Relaxed structures: Sc3AuAl2

The outermost plane of Al on both faces of a (110) film of Sc3AuAl2 was replaced by Zn, Ga or In. The film has 24 atoms in its cell. They relaxed, at the in-plane lattice that an earlier step gave it.

A (110) film of Sc3AuAl2, about 10 Å thick, relaxed in PBEsol:
24
Lattice="9.8256 0 0 0 4.8012 0 0 0 20.2154" pbc="T T F"
Sc 0 2.401 6.266
Sc 3.314 2.401 6.434
Sc 6.511 2.401 6.434
Al 1.583 0 6.579
Al 8.242 0 6.579
Au 4.913 0 6.763
Al 1.592 2.401 8.722
Al 8.234 2.401 8.722
Au 4.913 2.401 8.76
Sc 0 0 9.048
Sc 3.295 0 9.01
Sc 6.53 0 9.01
Sc 0 2.401 11.167
Sc 3.295 2.401 11.205
Sc 6.53 2.401 11.205
Al 1.592 0 11.493
Au 4.913 0 11.455
Al 8.234 0 11.493
Au 4.913 2.401 13.453
Al 1.583 2.401 13.636
Al 8.242 2.401 13.636
Sc 3.314 0 13.782
Sc 6.511 0 13.782
Sc 0 0 13.95

A (110) film of Sc3AuAl2, about 10 Å thick, relaxed in r2SCAN:
24
Lattice="9.8256 0 0 0 4.8012 0 0 0 20.2154" pbc="T T F"
Sc 0 2.401 6.147
Sc 3.332 2.401 6.323
Sc 6.493 2.401 6.323
Al 1.582 0 6.599
Al 8.244 0 6.599
Au 4.913 0 6.703
Al 1.584 2.401 8.637
Al 8.242 2.401 8.637
Au 4.913 2.401 8.665
Sc 3.315 0 9.032
Sc 6.51 0 9.032
Sc 0 0 9.08
Sc 0 2.401 11.136
Sc 3.315 2.401 11.183
Sc 6.51 2.401 11.183
Al 1.584 0 11.578
Au 4.913 0 11.55
Al 8.242 0 11.578
Au 4.913 2.401 13.512
Al 1.582 2.401 13.616
Al 8.244 2.401 13.616
Sc 3.332 0 13.892
Sc 6.493 0 13.892
Sc 0 0 14.068

A (110) film of Sc3AuAl2, about 10 Å thick, with Zn for the outermost Al, relaxed in PBEsol:
24
Lattice="9.8256 0 0 0 4.8012 0 0 0 20.6951" pbc="T T F"
Sc 0 2.401 6.734
Sc 3.303 2.401 6.709
Sc 6.523 2.401 6.709
Zn 1.56 0 6.912
Au 4.913 0 6.931
Zn 8.266 0 6.912
Au 4.913 2.401 9.015
Al 1.644 2.401 9.083
Al 8.182 2.401 9.083
Sc 0 0 9.214
Sc 3.299 0 9.172
Sc 6.527 0 9.172
Sc 0 2.401 11.481
Sc 3.299 2.401 11.523
Sc 6.527 2.401 11.523
Al 1.644 0 11.612
Al 8.182 0 11.612
Au 4.913 0 11.68
Zn 1.56 2.401 13.783
Au 4.913 2.401 13.764
Zn 8.266 2.401 13.783
Sc 0 0 13.961
Sc 3.303 0 13.987
Sc 6.523 0 13.987

A (110) film of Sc3AuAl2, about 10 Å thick, with Zn for the outermost Al, relaxed in r2SCAN:
24
Lattice="9.8256 0 0 0 4.8012 0 0 0 20.6951" pbc="T T F"
Sc 0 2.401 6.648
Sc 3.299 2.401 6.637
Sc 6.526 2.401 6.637
Zn 1.544 0 6.887
Au 4.913 0 6.888
Zn 8.281 0 6.887
Al 1.635 2.401 9.037
Au 4.913 2.401 8.951
Al 8.191 2.401 9.037
Sc 0 0 9.221
Sc 3.306 0 9.179
Sc 6.52 0 9.179
Sc 0 2.401 11.474
Sc 3.306 2.401 11.516
Sc 6.52 2.401 11.516
Al 1.635 0 11.659
Au 4.913 0 11.744
Al 8.191 0 11.659
Zn 1.544 2.401 13.808
Au 4.913 2.401 13.807
Zn 8.281 2.401 13.808
Sc 0 0 14.047
Sc 3.299 0 14.058
Sc 6.526 0 14.058

A (110) film of Sc3AuAl2, about 10 Å thick, with Ga for the outermost Al, relaxed in PBEsol:
24
Lattice="9.8256 0 0 0 4.8012 0 0 0 20.6951" pbc="T T F"
Ga 1.598 0 6.674
Ga 8.228 0 6.674
Sc 0 2.401 6.656
Sc 3.24 2.401 6.803
Sc 6.586 2.401 6.803
Au 4.913 0 6.986
Sc 0 0 9.104
Sc 3.274 0 9.152
Sc 6.551 0 9.152
Al 1.58 2.401 9.158
Au 4.913 2.401 9.157
Al 8.246 2.401 9.158
Al 1.58 0 11.537
Au 4.913 0 11.538
Al 8.246 0 11.537
Sc 3.274 2.401 11.543
Sc 6.551 2.401 11.543
Sc 0 2.401 11.591
Au 4.913 2.401 13.709
Sc 3.24 0 13.893
Sc 6.586 0 13.893
Sc 0 0 14.039
Ga 1.598 2.401 14.021
Ga 8.228 2.401 14.021

A (110) film of Sc3AuAl2, about 10 Å thick, with Ga for the outermost Al, relaxed in r2SCAN:
24
Lattice="9.8256 0 0 0 4.8012 0 0 0 20.6951" pbc="T T F"
Ga 1.617 0 6.529
Ga 8.208 0 6.529
Sc 0 2.401 6.603
Sc 3.21 2.401 6.801
Sc 6.616 2.401 6.801
Au 4.913 0 6.921
Sc 0 0 8.994
Sc 3.269 0 9.108
Sc 6.556 0 9.108
Al 1.544 2.401 9.214
Au 4.913 2.401 9.209
Al 8.282 2.401 9.214
Al 1.544 0 11.481
Au 4.913 0 11.487
Al 8.282 0 11.481
Sc 3.269 2.401 11.587
Sc 6.556 2.401 11.587
Sc 0 2.401 11.702
Au 4.913 2.401 13.774
Sc 3.21 0 13.894
Sc 6.616 0 13.894
Sc 0 0 14.092
Ga 1.617 2.401 14.166
Ga 8.208 2.401 14.166

A (110) film of Sc3AuAl2, about 10 Å thick, with In for the outermost Al, relaxed in PBEsol:
24
Lattice="9.8256 0 0 0 4.8012 0 0 0 20.6951" pbc="T T F"
In 1.681 0 6.23
In 8.145 0 6.23
Sc 0 2.401 6.743
Au 4.913 0 6.918
Sc 3.283 2.401 6.865
Sc 6.543 2.401 6.865
Sc 0 0 8.987
Sc 3.26 0 9.099
Sc 6.565 0 9.099
Al 1.56 2.401 9.24
Al 8.266 2.401 9.24
Au 4.913 2.401 9.259
Au 4.913 0 11.436
Al 1.56 0 11.456
Al 8.266 0 11.456
Sc 3.26 2.401 11.596
Sc 6.565 2.401 11.596
Sc 0 2.401 11.709
Sc 3.283 0 13.831
Sc 6.543 0 13.831
Au 4.913 2.401 13.777
Sc 0 0 13.952
In 1.681 2.401 14.465
In 8.145 2.401 14.465

A (110) film of Sc3AuAl2, about 10 Å thick, with In for the outermost Al, relaxed in r2SCAN:
24
Lattice="9.8256 0 0 0 4.8012 0 0 0 20.6951" pbc="T T F"
In 1.689 0 6.109
In 8.136 0 6.109
Sc 0 2.401 6.687
Sc 3.261 2.401 6.844
Sc 6.564 2.401 6.844
Au 4.913 0 6.865
Sc 0 0 8.924
Sc 3.259 0 9.074
Sc 6.566 0 9.074
Al 1.532 2.401 9.26
Au 4.913 2.401 9.259
Al 8.293 2.401 9.26
Al 1.532 0 11.435
Au 4.913 0 11.436
Al 8.293 0 11.435
Sc 3.259 2.401 11.621
Sc 6.566 2.401 11.621
Sc 0 2.401 11.771
Au 4.913 2.401 13.83
Sc 3.261 0 13.851
Sc 6.564 0 13.851
Sc 0 0 14.008
In 1.689 2.401 14.587
In 8.136 2.401 14.587
